Magnetic moments of LaNi5Sn (P63/mmc)

The starting structure is Materials Project mp-1193093.

Method
VASP relaxed the atoms and the lattice in PBE, with PBE PAW potentials (Ni_pv, Sn_d, La), a 520 eV cutoff, Gaussian smearing of 0.1 eV and 6×6×2 k-points along the computed cell's own vectors. The spins are collinear and spin–orbit coupling is left out, so no moment has an orbital part. An atom's moment is the part within a sphere round it, so the atoms' moments needn't add up to the cell's.

Computing times, on virtual CPUs of a shared server
Method | k-points | Work | Runs | Total CPU time
PBE (VASP) | 6×6×2 | 1 cell of 28 atoms, relaxed | 2 | 5.9 h
A total includes any relaxation, mostly from another method's geometry, and further runs for band edges, spin states, other properties or references, whose cells and meshes can differ.

The PBE formation energy is against the pure elements, each relaxed by the same method, and has no fitted corrections. In a test on known compounds, such values lay typically 0.05 eV per atom from measured enthalpies, and over 0.18 in one case of ten. It doesn't show whether the crystal is stable against other compounds.

Structure
The crystal is hexagonal (P63/mmc). Its 28-atom cell in fractional coordinates:
a, b, c = 4.942, 4.942, 19.855 Å; α, β, γ = 90°, 90°, 120°
Ni 0.1662 0.3323 0.8539
Ni 0.6677 0.8338 0.8539
Ni 0.1662 0.8338 0.8539
Ni 0.8338 0.6677 0.1461
Ni 0.3323 0.1662 0.1461
Ni 0.8338 0.1662 0.1461
Ni 0.8338 0.6677 0.3539
Ni 0.3323 0.1662 0.3539
Ni 0.8338 0.1662 0.3539
Ni 0.1662 0.3323 0.6461
Ni 0.6677 0.8338 0.6461
Ni 0.1662 0.8338 0.6461
Ni 0.6667 0.3333 0.4558
Ni 0.3333 0.6667 0.5442
Ni 0.3333 0.6667 0.9558
Ni 0.6667 0.3333 0.0442
Ni 0.6667 0.3333 0.25
Ni 0.3333 0.6667 0.75
Ni 0 0 0.75
Ni 0 0 0.25
Sn 0.6667 0.3333 0.9126
Sn 0.3333 0.6667 0.0874
Sn 0.3333 0.6667 0.4126
Sn 0.6667 0.3333 0.5874
La 0.6667 0.3333 0.75
La 0.3333 0.6667 0.25
La 0 0 0
La 0 0 0.5

Spin moments in μB, in the same order of atoms:
PBE: 0.00 0.00 0.00 0.00 0.00 0.00 0.00 0.00 0.00 0.00 0.00 0.00 0.00 0.00 0.00 0.00 0.01 0.01 0.01 0.01 0.00 0.00 0.00 0.00 0.00 0.00 0.00 0.00

Results
Property | Method and value
Net spin moment of the 28-atom cell | PBE gives 0.10 μB
Formation energy | PBE gives −0.335 eV/atom
Volume | PBE gives 15.00 Å³ per atom

In PBE the state given has no atom with a moment of 0.1 μB or more, and no gap or one of under 0.1 eV. Its spins started with sizes of 1.5 μB on Ni. The crystal was relaxed from a start with parallel spins. No antiparallel start was tried, and one might keep its moments. The relaxation kept the symmetry of the atoms and their starting spins. Any distortions of under 0.02 Å were then averaged out.

Experiment
The measured lattice constant a is 4.95809 Å (quoted by Jezierski et al., 2015), while PBE gives 4.942 Å. The measured lattice constant c is 19.9437 Å (quoted by Jezierski et al., 2015), while PBE gives 19.855 Å.